Orthorhombic Hf2SnSiO8 from first principles

This crystal was modelled from Hf2TiSiO8 (Cmm2; itself made from TiO2 by substitution) by replacing Ti by Sn.

Method
The geometry is from PBE (VASP, 520 eV cutoff) under symmetry constraints. Single-point runs followed with the hybrid HSE06 (VASP). Values from the machine-learned potential MACE-MPA-0 follow a separate relaxation.

Computing times, on virtual CPUs of a shared server
Method | k-points | One run
PBE (VASP) | 6×6×5 | 3.6 min on 2 CPUs
r2SCAN (VASP) | 6×6×5 | 4.5 min on 6 CPUs
HSE06 (VASP) | 4×4×3 | 13 min on 16 CPUs
MACE-MPA-0 | n/a | under 1 s on 1 CPU
One run is the wall time to compute the 12-atom cell from scratch, at fixed geometry with those k-points, plus any analysis of its bands, orbitals and charges, which differs between methods.

Structure
data_Hf2SnSiO8
_symmetry_space_group_name_H-M 'Cmm2'
_symmetry_Int_Tables_number 35
_cell_length_a 6.615
_cell_length_b 6.661
_cell_length_c 6.219
_cell_angle_alpha 90
_cell_angle_beta 90
_cell_angle_gamma 90
loop_
_atom_site_label
_atom_site_fract_x
_atom_site_fract_y
_atom_site_fract_z
O1 0 0.3081 0.2485
O2 0.1828 0 0.9739
O3 0 0.2783 0.7446
O4 0.1839 0 0.5311
Si1 0 0 0.7508
Sn1 0 0.5 0.9875
Hf1 0 0 0.2525
Hf2 0 0.5 0.5128

Hf has 6 O at 2.05 to 2.12 Å; Si has 6 O at 1.83 to 1.85 Å; Sn has 6 O at 2.07 to 2.11 Å.

Properties
Property | Method and value
Band gap (eV) | PBE gives 2.73, HSE06 gives 4.43
Formation energy (eV/atom) | PBE gives −2.736, MACE-MPA-0 gives −2.906
Volume per atom (Å³) | PBE gives 11.42, MACE-MPA-0 gives 11.37
Bulk modulus (GPa) | MACE-MPA-0 gives 205
Harmonic-mean electron mass (m_e) | PBE gives 0.437
Harmonic-mean hole mass (m_e) | PBE gives 2.04

In PBE the gap is direct; the valence edge is mainly O p.

Stability
At 0 K, MACE-MPA-0 finds no imaginary vibration in a supercell of 48 atoms.